Relaxed structures: CaMgTl2I6

In CaMgTl2I6, every Tl atom was replaced by K, Rb or In. Each began in the structure of CaMgTl2I6, and the atoms and the lattice relaxed within its symmetry.

CaMgK2I6 (Pm), relaxed in rVV10:
{"group": "Pm", "cell": {"a": 8.571, "b": 4.451, "c": 10.468, "beta": 99.99}, "sites": [["Ca", "1b", 0.1625, 0.5, 0.6678], ["I", "1a", 0.402, 0, 0.6182], ["I", "1a", 0.836, 0, 0.0607], ["I", "1a", 0.8927, 0, 0.6457], ["I", "1b", 0.0663, 0.5, 0.3629], ["I", "1b", 0.2953, 0.5, 0.9533], ["I", "1b", 0.5971, 0.5, 0.3441], ["K", "1a", 0.2772, 0, 0.1937], ["K", "1b", 0.6577, 0.5, 0.8299], ["Mg", "1a", 0.8131, 0, 0.3236]]}

CaMgRb2I6 (Pm), relaxed in rVV10:
{"group": "Pm", "cell": {"a": 9.139, "b": 4.567, "c": 9.92, "beta": 96.01}, "sites": [["Ca", "1b", 0.1546, 0.5, 0.6509], ["I", "1a", 0.3744, 0, 0.597], ["I", "1a", 0.7576, 0, 0.0652], ["I", "1a", 0.9119, 0, 0.6552], ["I", "1b", 0.0646, 0.5, 0.3312], ["I", "1b", 0.2633, 0.5, 0.947], ["I", "1b", 0.6396, 0.5, 0.3961], ["Mg", "1a", 0.8351, 0, 0.3438], ["Rb", "1a", 0.3672, 0, 0.2122], ["Rb", "1b", 0.6317, 0.5, 0.8014]]}

CaMgIn2I6 (Pm), relaxed in rVV10:
{"group": "Pm", "cell": {"a": 8.971, "b": 4.488, "c": 9.821, "beta": 96.66}, "sites": [["Ca", "1b", 0.1549, 0.5, 0.6483], ["I", "1a", 0.3808, 0, 0.6005], ["I", "1a", 0.7386, 0, 0.0579], ["I", "1a", 0.91, 0, 0.6603], ["I", "1b", 0.0648, 0.5, 0.3236], ["I", "1b", 0.2809, 0.5, 0.9541], ["I", "1b", 0.6344, 0.5, 0.3907], ["In", "1a", 0.3773, 0, 0.2026], ["In", "1b", 0.6219, 0.5, 0.8157], ["Mg", "1a", 0.8364, 0, 0.3462]]}

CaMgK2I6 (Pm), held on the lattice of CaMgTl2I6, relaxed in r2SCAN+rVV10:
{"group": "Pm", "cell": {"a": 9.047, "b": 4.453, "c": 9.717, "beta": 96.99}, "sites": [["Ca", "1b", 0.1542, 0.5, 0.6579], ["I", "1a", 0.3776, 0, 0.6014], ["I", "1a", 0.7584, 0, 0.0546], ["I", "1a", 0.9075, 0, 0.6547], ["I", "1b", 0.0634, 0.5, 0.3317], ["I", "1b", 0.2798, 0.5, 0.9567], ["I", "1b", 0.6342, 0.5, 0.3856], ["K", "1a", 0.3628, 0, 0.2181], ["K", "1b", 0.6285, 0.5, 0.8015], ["Mg", "1a", 0.8337, 0, 0.3377]]}

CaMgK2I6 (Pm), held on the lattice of CaMgTl2I6, relaxed in rVV10:
{"group": "Pm", "cell": {"a": 8.984, "b": 4.499, "c": 9.799, "beta": 96.18}, "sites": [["Ca", "1b", 0.1516, 0.5, 0.6623], ["I", "1a", 0.3811, 0, 0.607], ["I", "1a", 0.7956, 0, 0.0471], ["I", "1a", 0.898, 0, 0.6488], ["I", "1b", 0.0691, 0.5, 0.338], ["I", "1b", 0.2754, 0.5, 0.9605], ["I", "1b", 0.626, 0.5, 0.3704], ["K", "1a", 0.346, 0, 0.2208], ["K", "1b", 0.6265, 0.5, 0.8143], ["Mg", "1a", 0.8308, 0, 0.3309]]}
